Crystal record: CsZnInCl6 (P312)

The starting structure is a calculated one from the Alexandria database (agm005073792).

HSE06: hybrid DFT (our DFT code), gave the structure
r2SCAN: meta-GGA DFT (our DFT code), relaxed for itself
PET-OMAD-S: machine-learned potential, relaxed for itself
revTPSS: meta-GGA DFT (VASP), at the HSE06 geometry

Computing times, on virtual CPUs of a shared AMD EPYC server
Method | k-points | One run
HSE06 (our DFT code) | 4×4×3 | 57 s on 2 CPUs
r2SCAN (our DFT code) | 5×5×4 | 56 s on 1 CPU
revTPSS (VASP) | 5×5×4 | not given
mTASK (VASP) | 5×5×4 | not given
B1WC (VASP) | 3×3×2 | not given
PET-OMAD-S | n/a | under 1 s on 1 CPU
One run is the wall time to compute the 9-atom cell from scratch, at fixed geometry with those k-points, plus any analysis of its bands, orbitals and charges, which differs between methods. Semilocal runs correct the energies, forces and stresses of HSE06 (our DFT code) for a coarse k-mesh, and a single run's time leaves them out.

data_CsZnInCl6
_symmetry_space_group_name_H-M 'P312'
_symmetry_Int_Tables_number 149
_cell_length_a 6.537
_cell_length_b 6.537
_cell_length_c 7.879
_cell_angle_alpha 90
_cell_angle_beta 90
_cell_angle_gamma 120
loop_
_atom_site_label
_atom_site_fract_x
_atom_site_fract_y
_atom_site_fract_z
Cl1 0.0055 0.3764 0.3186
Zn1 0.3333 0.6667 0.5
In1 0.6667 0.3333 0.5
Cs1 0 0 0

Cs has 6 Cl at 3.50 Å; Zn has 6 Cl at 2.48 Å; In has 6 Cl at 2.53 Å.

Property | Method and value
Band gap (eV) | HSE06 gives 5.16, r2SCAN gives 4.37, revTPSS gives 4.07
Formation energy (eV/atom) | HSE06 gives −1.484, r2SCAN gives −1.611, PET-OMAD-S gives −1.381
Volume per atom (Å³) | HSE06 gives 32.40, r2SCAN gives 31.97, PET-OMAD-S gives 30.92
Bulk modulus (GPa) | PET-OMAD-S gives 18
Harmonic-mean electron mass (m_e) | r2SCAN gives 0.792
Shear modulus (GPa) | PET-OMAD-S gives 7
Debye temperature from elasticity (K) | PET-OMAD-S gives 162

In HSE06 the gap is nearly direct. mTASK in the program VASP disagrees on the harmonic-mean electron mass, giving 2.489 m_e.

At 0 K, HSE06 finds no imaginary vibration at the zone centre.